Relaxed structures: La2Zn3Ge

In La2Zn3Ge, one Zn atom in 12 (next to 2 Ge and 1 Zn) was replaced by Ag, Cd or Hg. All runs used one cell of 24 atoms, in which the atoms and the lattice relaxed.

La2Zn3Ge (Pmm2), relaxed in PBEsol:
{"group": "Pmm2", "cell": {"a": 4.121, "b": 4.3, "c": 7.62}, "sites": [["Ge", "1d", 0.5, 0.5, 0.1471], ["La", "1a", 0, 0, 0.9983], ["La", "1b", 0, 0.5, 0.4743], ["Zn", "1c", 0.5, 0, 0.3226], ["Zn", "1c", 0.5, 0, 0.6549], ["Zn", "1d", 0.5, 0.5, 0.8149]]}

La2Zn3Ge (Pmm2), relaxed in HSE06:
{"group": "Pmm2", "cell": {"a": 4.209, "b": 4.367, "c": 7.763}, "sites": [["Ge", "1d", 0.5, 0.5, 0.1466], ["La", "1a", 0, 0, 0.0017], ["La", "1b", 0, 0.5, 0.4711], ["Zn", "1c", 0.5, 0, 0.322], ["Zn", "1c", 0.5, 0, 0.6549], ["Zn", "1d", 0.5, 0.5, 0.8158]]}

La2Zn3Ge (Pmm2), relaxed in HSEsol:
{"group": "Pmm2", "cell": {"a": 4.161, "b": 4.316, "c": 7.675}, "sites": [["Ge", "1c", 0.5, 0, 0.1469], ["La", "1a", 0, 0, 0.4722], ["La", "1b", 0, 0.5, 0.0006], ["Zn", "1c", 0.5, 0, 0.816], ["Zn", "1d", 0.5, 0.5, 0.3217], ["Zn", "1d", 0.5, 0.5, 0.6547]]}

Ag substituting for Zn (next to 2 Ge and 1 Zn) in La2Zn3Ge (Pmm2), 1 in 12, relaxed in r2SCAN:
{"group": "Fmm2", "cell": {"a": 8.727, "b": 16.839, "c": 15.409}, "sites": [["Ag", "4a", 0, 0, 0.2872], ["Ge", "8b", 0.25, 0.25, 0.1988], ["Ge", "8d", 0.2426, 0, 0.6958], ["La", "8c", 0, 0.1242, 0.1254], ["La", "8c", 0, 0.1257, 0.6244], ["La", "16e", 0.25, 0.1238, 0.8617], ["Zn", "4a", 0, 0, 0.4562], ["Zn", "4a", 0, 0, 0.7857], ["Zn", "4a", 0, 0, 0.9524], ["Zn", "8b", 0.25, 0.25, 0.0319], ["Zn", "8c", 0, 0.2464, 0.787], ["Zn", "8c", 0, 0.248, 0.9525], ["Zn", "8d", 0.2493, 0, 0.0321]]}

Ag substituting for Zn (next to 2 Ge and 1 Zn) in La2Zn3Ge (Pmm2), 1 in 12, relaxed in PBEsol:
{"group": "Fmm2", "cell": {"a": 8.662, "b": 16.413, "c": 15.292}, "sites": [["Ag", "4a", 0, 0, 0.2867], ["Ge", "8b", 0.25, 0.25, 0.199], ["Ge", "8d", 0.2431, 0, 0.6962], ["La", "8c", 0, 0.1243, 0.1253], ["La", "8c", 0, 0.1257, 0.6234], ["La", "16e", 0.2494, 0.1238, 0.3619], ["Zn", "4a", 0, 0, 0.4559], ["Zn", "4a", 0, 0, 0.7858], ["Zn", "4a", 0, 0, 0.952], ["Zn", "8b", 0.25, 0.25, 0.0324], ["Zn", "8c", 0, 0.2459, 0.7867], ["Zn", "8c", 0, 0.247, 0.9523], ["Zn", "8d", 0.2488, 0, 0.0327]]}

Ag substituting for Zn (next to 2 Ge and 1 Zn) in La2Zn3Ge (Pmm2), 1 in 12, relaxed in HSE06:
{"group": "Fmm2", "cell": {"a": 8.797, "b": 16.768, "c": 15.579}, "sites": [["Ag", "4a", 0, 0, 0.2862], ["Ge", "8b", 0.25, 0.25, 0.199], ["Ge", "8d", 0.2439, 0, 0.696], ["La", "8c", 0, 0.1247, 0.1269], ["La", "8c", 0, 0.1251, 0.6254], ["La", "16e", 0.2499, 0.1236, 0.8604], ["Zn", "4a", 0, 0, 0.4551], ["Zn", "4a", 0, 0, 0.7852], ["Zn", "4a", 0, 0, 0.9522], ["Zn", "8b", 0.25, 0.25, 0.0329], ["Zn", "8c", 0, 0.2445, 0.7865], ["Zn", "8c", 0, 0.2475, 0.9522], ["Zn", "8d", 0.2491, 0, 0.033]]}

Ag substituting for Zn (next to 2 Ge and 1 Zn) in La2Zn3Ge (Pmm2), 1 in 12, relaxed in HSEsol:
{"group": "Fmm2", "cell": {"a": 8.695, "b": 16.571, "c": 15.399}, "sites": [["Ag", "4a", 0, 0, 0.2862], ["Ge", "8b", 0.25, 0.25, 0.1991], ["Ge", "8d", 0.2438, 0, 0.6961], ["La", "8c", 0, 0.1246, 0.1267], ["La", "8c", 0, 0.1252, 0.6247], ["La", "16e", 0.2496, 0.1236, 0.3609], ["Zn", "4a", 0, 0, 0.4552], ["Zn", "4a", 0, 0, 0.7852], ["Zn", "4a", 0, 0, 0.9521], ["Zn", "8b", 0.25, 0.25, 0.0329], ["Zn", "8c", 0, 0.2442, 0.7864], ["Zn", "8c", 0, 0.247, 0.9521], ["Zn", "8d", 0.249, 0, 0.033]]}

Cd substituting for Zn (next to 2 Ge and 1 Zn) in La2Zn3Ge (Pmm2), 1 in 12, relaxed in r2SCAN:
{"group": "Fmm2", "cell": {"a": 8.735, "b": 16.927, "c": 15.432}, "sites": [["Cd", "4a", 0, 0, 0.7113], ["Ge", "8b", 0.25, 0.25, 0.3017], ["Ge", "8d", 0.2415, 0, 0.3047], ["La", "8c", 0, 0.1247, 0.8775], ["La", "8c", 0, 0.1265, 0.3746], ["La", "16e", 0.2449, 0.1264, 0.1375], ["Zn", "4a", 0, 0, 0.0478], ["Zn", "4a", 0, 0, 0.2138], ["Zn", "4a", 0, 0, 0.5407], ["Zn", "8b", 0.25, 0.25, 0.4681], ["Zn", "8c", 0, 0.2444, 0.7137], ["Zn", "8c", 0, 0.2469, 0.5472], ["Zn", "8d", 0.2489, 0, 0.9686]]}

Cd substituting for Zn (next to 2 Ge and 1 Zn) in La2Zn3Ge (Pmm2), 1 in 12, relaxed in PBEsol:
{"group": "Fmm2", "cell": {"a": 8.678, "b": 16.479, "c": 15.318}, "sites": [["Cd", "4a", 0, 0, 0.7117], ["Ge", "8b", 0.25, 0.25, 0.3014], ["Ge", "8d", 0.2417, 0, 0.3043], ["La", "8c", 0, 0.1249, 0.8781], ["La", "8c", 0, 0.1267, 0.3752], ["La", "16e", 0.2441, 0.1264, 0.1372], ["Zn", "4a", 0, 0, 0.0478], ["Zn", "4a", 0, 0, 0.214], ["Zn", "4a", 0, 0, 0.5412], ["Zn", "8b", 0.25, 0.25, 0.4676], ["Zn", "8c", 0, 0.244, 0.7138], ["Zn", "8c", 0, 0.2462, 0.5474], ["Zn", "8d", 0.2489, 0, 0.9681]]}

Cd substituting for Zn (next to 2 Ge and 1 Zn) in La2Zn3Ge (Pmm2), 1 in 12, relaxed in HSE06:
{"group": "Fmm2", "cell": {"a": 8.807, "b": 16.837, "c": 15.599}, "sites": [["Cd", "4a", 0, 0, 0.7119], ["Ge", "8b", 0.25, 0.25, 0.3017], ["Ge", "8d", 0.2424, 0, 0.3043], ["La", "8c", 0, 0.1249, 0.8762], ["La", "8c", 0, 0.1262, 0.3736], ["La", "16e", 0.2453, 0.1263, 0.1388], ["Zn", "4a", 0, 0, 0.0478], ["Zn", "4a", 0, 0, 0.2142], ["Zn", "4a", 0, 0, 0.5418], ["Zn", "8b", 0.25, 0.25, 0.4673], ["Zn", "8c", 0, 0.2454, 0.7141], ["Zn", "8c", 0, 0.247, 0.5473], ["Zn", "8d", 0.2489, 0, 0.9676]]}

Cd substituting for Zn (next to 2 Ge and 1 Zn) in La2Zn3Ge (Pmm2), 1 in 12, relaxed in HSEsol:
{"group": "Fmm2", "cell": {"a": 8.703, "b": 16.64, "c": 15.423}, "sites": [["Cd", "4a", 0, 0, 0.712], ["Ge", "8b", 0.25, 0.25, 0.3016], ["Ge", "8d", 0.2423, 0, 0.3042], ["La", "8c", 0, 0.1248, 0.8767], ["La", "8c", 0, 0.1264, 0.3742], ["La", "16e", 0.2452, 0.1262, 0.1383], ["Zn", "4a", 0, 0, 0.0479], ["Zn", "4a", 0, 0, 0.2144], ["Zn", "4a", 0, 0, 0.5419], ["Zn", "8b", 0.25, 0.25, 0.4672], ["Zn", "8c", 0, 0.245, 0.7143], ["Zn", "8c", 0, 0.2469, 0.5475], ["Zn", "8d", 0.249, 0, 0.9675]]}

Hg substituting for Zn (next to 2 Ge and 1 Zn) in La2Zn3Ge (Pmm2), 1 in 12, relaxed in r2SCAN:
{"group": "Fmm2", "cell": {"a": 8.741, "b": 16.909, "c": 15.438}, "sites": [["Ge", "8b", 0.25, 0.25, 0.3015], ["Ge", "8d", 0.24, 0, 0.3057], ["Hg", "4a", 0, 0, 0.7097], ["La", "8c", 0, 0.1247, 0.8758], ["La", "8c", 0, 0.1266, 0.3757], ["La", "16e", 0.2474, 0.1255, 0.138], ["Zn", "4a", 0, 0, 0.048], ["Zn", "4a", 0, 0, 0.2139], ["Zn", "4a", 0, 0, 0.5389], ["Zn", "8b", 0.25, 0.25, 0.4683], ["Zn", "8c", 0, 0.2494, 0.0472], ["Zn", "8c", 0, 0.2498, 0.2135], ["Zn", "8d", 0.2476, 0, 0.9688]]}

Hg substituting for Zn (next to 2 Ge and 1 Zn) in La2Zn3Ge (Pmm2), 1 in 12, relaxed in PBEsol:
{"group": "Fmm2", "cell": {"a": 8.679, "b": 16.478, "c": 15.317}, "sites": [["Ge", "8b", 0.25, 0.25, 0.3013], ["Ge", "8d", 0.2403, 0, 0.3052], ["Hg", "4a", 0, 0, 0.7105], ["La", "8c", 0, 0.125, 0.8765], ["La", "8c", 0, 0.1267, 0.3762], ["La", "16e", 0.2471, 0.1258, 0.1377], ["Zn", "4a", 0, 0, 0.0481], ["Zn", "4a", 0, 0, 0.2138], ["Zn", "4a", 0, 0, 0.5396], ["Zn", "8b", 0.25, 0.25, 0.4679], ["Zn", "8c", 0, 0.2496, 0.7137], ["Zn", "8c", 0, 0.2499, 0.5474], ["Zn", "8d", 0.2475, 0, 0.9684]]}

Hg substituting for Zn (next to 2 Ge and 1 Zn) in La2Zn3Ge (Pmm2), 1 in 12, relaxed in HSE06:
{"group": "Fmm2", "cell": {"a": 8.804, "b": 16.832, "c": 15.595}, "sites": [["Ge", "8b", 0.25, 0.25, 0.1984], ["Ge", "8d", 0.2417, 0, 0.6949], ["Hg", "4a", 0, 0, 0.2894], ["La", "8c", 0, 0.1251, 0.1256], ["La", "8c", 0, 0.1259, 0.6252], ["La", "16e", 0.2478, 0.1256, 0.8606], ["Zn", "4a", 0, 0, 0.4594], ["Zn", "4a", 0, 0, 0.7858], ["Zn", "4a", 0, 0, 0.9518], ["Zn", "8b", 0.25, 0.25, 0.0326], ["Zn", "8c", 0, 0.2482, 0.786], ["Zn", "8c", 0, 0.2493, 0.9527], ["Zn", "8d", 0.2475, 0, 0.0322]]}

Hg substituting for Zn (next to 2 Ge and 1 Zn) in La2Zn3Ge (Pmm2), 1 in 12, relaxed in HSEsol:
{"group": "Fmm2", "cell": {"a": 8.704, "b": 16.63, "c": 15.418}, "sites": [["Ge", "8b", 0.25, 0.25, 0.1986], ["Ge", "8d", 0.2416, 0, 0.695], ["Hg", "4a", 0, 0, 0.2891], ["La", "8c", 0, 0.125, 0.125], ["La", "8c", 0, 0.126, 0.6246], ["La", "16e", 0.2478, 0.1255, 0.8613], ["Zn", "4a", 0, 0, 0.4594], ["Zn", "4a", 0, 0, 0.7857], ["Zn", "4a", 0, 0, 0.9518], ["Zn", "8b", 0.25, 0.25, 0.0327], ["Zn", "8c", 0, 0.2486, 0.7858], ["Zn", "8c", 0, 0.2494, 0.9526], ["Zn", "8d", 0.2476, 0, 0.0323]]}
